Orthorhombic Lu2TlF7 from first principles

The starting structure is a calculated one, made by putting other elements into a structure from the Materials Project or the Crystallography Open Database and relaxing it with the learned potential PET-OMat.

We optimised the atoms and lattice with plane-wave HSE06, keeping the symmetry. We then ran r2SCAN+SOC on the result. For comparison we relaxed it with r2SCAN and the machine-learned potential PET-MAD-S 1.6.

Computing times, on virtual CPUs of a shared AMD EPYC server
Method | k-points | One run
HSE06 | 5×5×6 | 44 s on 4 CPUs
r2SCAN | 5×5×6 | 49 s on 1 CPU
r2SCAN+SOC | 5×5×6 | 60 s on 2 CPUs
HISS | 3×3×4 | 67 s on 1 CPU
PET-MAD-S 1.6 | n/a | under 1 s on 1 CPU
One run is the wall time to compute the 10-atom cell from scratch, at fixed geometry with those k-points, plus any analysis of its bands, orbitals and charges, which differs between methods.

The crystal is orthorhombic (Cmmm). Its primitive cell in POSCAR format:
Lu2TlF7
1.0
3.461 -5.642 0
3.461 5.642 0
0 0 4.2969
F Lu Tl
7 2 1
Direct
0.5 0.5 0.5
0.7007 0.2993 0
0.2993 0.7007 0
0.0415 0.3362 0.5
0.9585 0.6638 0.5
0.3362 0.0415 0.5
0.6638 0.9585 0.5
0.6919 0.3081 0.5
0.3081 0.6919 0.5
0 0 0

Lu has 7 F at 2.15 to 2.24 Å.

Band gap (eV): HSE06 gives 6.61, r2SCAN gives 5.70, r2SCAN+SOC gives 5.09
Formation energy (eV/atom): HSE06 gives −3.785, r2SCAN gives −3.902, PET-MAD-S 1.6 gives −3.921
Volume per atom (Å³): HSE06 gives 16.78, r2SCAN gives 16.34, PET-MAD-S 1.6 gives 16.25
Bulk modulus (GPa): PET-MAD-S 1.6 gives 67
Harmonic-mean electron mass (m_e): r2SCAN gives 0.948, r2SCAN+SOC gives 1.330
Shear modulus (GPa): PET-MAD-S 1.6 gives 28
Debye temperature from elasticity (K): PET-MAD-S 1.6 gives 261
Highest TO phonon at Γ (cm⁻¹): PET-MAD-S 1.6 gives 508

At 0 K, PBEsol in a DFT program finds a vibration that is very soft or unstable.